Relaxed structures: LiRhSc2

In LiRhSc2, every Rh atom was replaced by Co, Ru or Ir. Each began in the structure of LiRhSc2, and the atoms and the lattice relaxed within its symmetry.

LiRhSc2 (Fm-3m), relaxed in PBEsol (our DFT code):
{"group": "Fm-3m", "cell": {"a": 6.482}, "sites": [["Li", "4b", 0, 0, 0.5], ["Rh", "4a", 0, 0, 0], ["Sc", "8c", 0.25, 0.25, 0.25]]}

LiRhSc2 (Fm-3m), relaxed in LDA (SIESTA):
{"group": "Fm-3m", "cell": {"a": 6.408}, "sites": [["Li", "4b", 0, 0, 0.5], ["Rh", "4a", 0, 0, 0], ["Sc", "8c", 0.25, 0.25, 0.25]]}

LiCoSc2 (Fm-3m), relaxed in WC (GPAW):
{"group": "Fm-3m", "cell": {"a": 6.361}, "sites": [["Co", "4a", 0, 0, 0], ["Li", "4b", 0, 0, 0.5], ["Sc", "8c", 0.25, 0.25, 0.25]]}

LiCoSc2 (Fm-3m), relaxed in LDA (SIESTA):
{"group": "Fm-3m", "cell": {"a": 6.246}, "sites": [["Co", "4a", 0, 0, 0], ["Li", "4b", 0, 0, 0.5], ["Sc", "8c", 0.25, 0.25, 0.25]]}

LiRuSc2 (Fm-3m), relaxed in PBEsol (our DFT code):
{"group": "Fm-3m", "cell": {"a": 6.456}, "sites": [["Li", "4b", 0, 0, 0.5], ["Ru", "4a", 0, 0, 0], ["Sc", "8c", 0.25, 0.25, 0.25]]}

LiRuSc2 (Fm-3m), relaxed in LDA (SIESTA):
{"group": "Fm-3m", "cell": {"a": 6.382}, "sites": [["Li", "4b", 0, 0, 0.5], ["Ru", "4a", 0, 0, 0], ["Sc", "8c", 0.25, 0.25, 0.25]]}

LiIrSc2 (Fm-3m), relaxed in PBEsol (our DFT code):
{"group": "Fm-3m", "cell": {"a": 6.464}, "sites": [["Ir", "4a", 0, 0, 0], ["Li", "4b", 0, 0, 0.5], ["Sc", "8c", 0.25, 0.25, 0.25]]}

LiIrSc2 (Fm-3m), relaxed in r2SCAN (our DFT code):
{"group": "Fm-3m", "cell": {"a": 6.518}, "sites": [["Ir", "4a", 0, 0, 0], ["Li", "4b", 0, 0, 0.5], ["Sc", "8c", 0.25, 0.25, 0.25]]}

LiIrSc2 (Fm-3m), relaxed in LDA (SIESTA):
{"group": "Fm-3m", "cell": {"a": 6.376}, "sites": [["Ir", "4a", 0, 0, 0], ["Li", "4b", 0, 0, 0.5], ["Sc", "8c", 0.25, 0.25, 0.25]]}

LiCoSc2 (Fm-3m), held on the lattice of LiRhSc2, spin-polarized, relaxed in PBEsol (our DFT code):
{"group": "Fm-3m", "cell": {"a": 6.482}, "sites": [["Co", "4a", 0, 0, 0], ["Li", "4b", 0, 0, 0.5], ["Sc", "8c", 0.25, 0.25, 0.25]]}

LiCoSc2 (Fm-3m), held on the lattice of LiRhSc2, spin-polarized, relaxed in r2SCAN (our DFT code):
{"group": "Fm-3m", "cell": {"a": 6.542}, "sites": [["Co", "4a", 0, 0, 0], ["Li", "4b", 0, 0, 0.5], ["Sc", "8c", 0.25, 0.25, 0.25]]}

LiCoSc2 (Fm-3m), held on the lattice of LiRhSc2, spin-polarized, relaxed in LDA (SIESTA):
{"group": "Fm-3m", "cell": {"a": 6.408}, "sites": [["Co", "4a", 0, 0, 0], ["Li", "4b", 0, 0, 0.5], ["Sc", "8c", 0.25, 0.25, 0.25]]}
